Relaxed structures: Sn7ZnO8

Sheets with different numbers of layers were taken from layered Sn7ZnO8, stacked as in the bulk. Each sheet stands free in vacuum, and its atoms and in-plane lattice relaxed.

Sn7ZnO8 (Cm), relaxed in PBE+D3(BJ) (VASP):
{"group": "Cm", "cell": {"a": 12.139, "b": 7.709, "c": 6.071, "beta": 102.12}, "sites": [["O", "2a", 0.0019, 0, 0.0021], ["O", "2a", 0.2462, 0, 0.4992], ["O", "2a", 0.2479, 0.5, 0.498], ["O", "2a", 0.4983, 0, 0.0111], ["O", "4b", 0.12, 0.25, 0.2602], ["O", "4b", 0.3758, 0.2457, 0.7487], ["Sn", "2a", 0.058, 0, 0.3749], ["Sn", "2a", 0.0617, 0.5, 0.3868], ["Sn", "2a", 0.3116, 0, 0.8753], ["Sn", "4b", 0.0612, 0.2542, 0.8862], ["Sn", "4b", 0.3073, 0.2475, 0.3771], ["Zn", "2a", 0.3459, 0.5, 0.8082]]}

A sheet of Sn7ZnO8 (Cm), 1 layer, relaxed in PBE+D3(BJ) (VASP):
16
Lattice="7.2208 0 0 -3.6104 8.1236 0 0 0 15.3649" pbc="T T F"
Sn 0 1.984 6.475
Sn 3.61 2.077 6.475
Sn 0 6.093 6.534
Zn 3.61 6.093 7.329
O 3.61 0.062 7.505
O 0 4 7.505
O 3.61 4.094 7.624
O 3.61 8.091 7.624
O 1.805 2.031 7.759
O 5.416 2.031 7.759
O -1.692 6.093 7.919
O 1.692 6.093 7.919
Sn 1.859 0.051 8.869
Sn 5.361 0.051 8.869
Sn -1.751 4.011 8.869
Sn 1.751 4.011 8.869

A sheet of Sn7ZnO8 (Cm), 2 layers, relaxed in PBE+D3(BJ) (VASP):
32
Lattice="7.6611 0 0 -3.8305 7.6859 0 0 0 20.0859" pbc="T T F"
Sn 3.831 1.992 6.426
Sn 0 1.882 6.466
Sn 0 5.765 6.517
Zn 3.831 5.786 7.342
O 3.831 0.065 7.576
O 1.924 1.934 7.602
O 5.737 1.934 7.602
O 0 3.791 7.649
O 3.831 3.838 7.688
O 0 0.043 7.755
O -1.844 5.784 7.767
O 1.844 5.784 7.767
Sn 1.985 0.074 8.842
Sn 5.676 0.074 8.842
Sn -1.878 3.797 8.847
Sn 1.878 3.797 8.847
Sn 0 1.912 11.286
Sn 3.831 5.713 11.254
Sn 0 5.795 11.266
Zn 3.831 1.894 11.914
O 0 3.864 12.42
O -1.926 5.752 12.41
O 1.926 5.752 12.41
O 3.831 7.643 12.397
O 1.877 1.905 12.502
O 5.784 1.905 12.502
O 3.831 3.838 12.456
O 0 7.65 12.509
Sn -1.893 3.855 13.614
Sn 1.893 3.855 13.614
Sn -1.955 7.644 13.623
Sn 1.955 7.644 13.623
